Relaxed structures: ScPb2NbO6

In ScPb2NbO6, every Sc atom was replaced by Al or La. Each began in the structure of ScPb2NbO6, and the atoms and the lattice relaxed within its symmetry.

ScPb2NbO6 (Pmm2), unstable to distortion according to a learned potential, relaxed in PBE (CP2K):
{"group": "Pmm2", "cell": {"a": 4.028, "b": 8.127, "c": 4.406}, "sites": [["Nb", "1d", 0.5, 0.5, 0.4207], ["O", "1a", 0, 0, 0.5143], ["O", "1b", 0, 0.5, 0.4988], ["O", "1c", 0.5, 0, 0.9758], ["O", "1d", 0.5, 0.5, 0.0093], ["O", "2h", 0.5, 0.2622, 0.5136], ["Pb", "2g", 0, 0.2237, 0.8727], ["Sc", "1c", 0.5, 0, 0.4283]]}

AlPb2NbO6 (Pmm2), relaxed in PBE (CP2K):
{"group": "Pmm2", "cell": {"a": 3.965, "b": 7.893, "c": 4.059}, "sites": [["Al", "1c", 0.5, 0, 0.4511], ["Nb", "1d", 0.5, 0.5, 0.4379], ["O", "1a", 0, 0, 0.4809], ["O", "1b", 0, 0.5, 0.4918], ["O", "1c", 0.5, 0, 0.9739], ["O", "1d", 0.5, 0.5, 0.9768], ["O", "2h", 0.5, 0.2476, 0.4793], ["Pb", "2g", 0, 0.2183, 0.9243]]}

LaPb2NbO6 (Pmm2), unstable to distortion according to a learned potential, relaxed in PBE (CP2K):
{"group": "Pmm2", "cell": {"a": 4.016, "b": 8.077, "c": 5.657}, "sites": [["La", "1c", 0.5, 0, 0.3582], ["Nb", "1d", 0.5, 0.5, 0.4212], ["O", "1a", 0, 0, 0.5552], ["O", "1b", 0, 0.5, 0.499], ["O", "1c", 0.5, 0, 0.9612], ["O", "1d", 0.5, 0.5, 0.1063], ["O", "2h", 0.5, 0.2732, 0.5484], ["Pb", "2g", 0, 0.2252, 0.8108]]}

AlPb2NbO6 (Pmm2), held on the lattice of ScPb2NbO6, relaxed in r2SCAN (VASP):
{"group": "Pmm2", "cell": {"a": 4.018, "b": 8.088, "c": 4.285}, "sites": [["Al", "1c", 0.5, 0, 0.4215], ["Nb", "1d", 0.5, 0.5, 0.4317], ["O", "1a", 0, 0, 0.4987], ["O", "1b", 0, 0.5, 0.506], ["O", "1c", 0.5, 0, 0.9971], ["O", "1d", 0.5, 0.5, 0.0107], ["O", "2h", 0.5, 0.2491, 0.4988], ["Pb", "2g", 0, 0.215, 0.8781]]}

AlPb2NbO6 (Pmm2), held on the lattice of ScPb2NbO6, relaxed in PBEsol (VASP):
{"group": "Pmm2", "cell": {"a": 4.002, "b": 8.059, "c": 4.232}, "sites": [["Al", "1c", 0.5, 0, 0.4279], ["Nb", "1d", 0.5, 0.5, 0.4344], ["O", "1a", 0, 0, 0.4951], ["O", "1b", 0, 0.5, 0.5061], ["O", "1c", 0.5, 0, 0.9902], ["O", "1d", 0.5, 0.5, 0.0046], ["O", "2h", 0.5, 0.2498, 0.497], ["Pb", "2g", 0, 0.2156, 0.8836]]}

AlPb2NbO6 (Pmm2), held on the lattice of ScPb2NbO6, relaxed in PBE (CP2K):
{"group": "Pmm2", "cell": {"a": 4.026, "b": 8.123, "c": 4.414}, "sites": [["Al", "1c", 0.5, 0, 0.4146], ["Nb", "1d", 0.5, 0.5, 0.4274], ["O", "1a", 0, 0, 0.5018], ["O", "1b", 0, 0.5, 0.5069], ["O", "1c", 0.5, 0, 0.0041], ["O", "1d", 0.5, 0.5, 0.0195], ["O", "2h", 0.5, 0.2501, 0.5009], ["Pb", "2g", 0, 0.216, 0.8717]]}
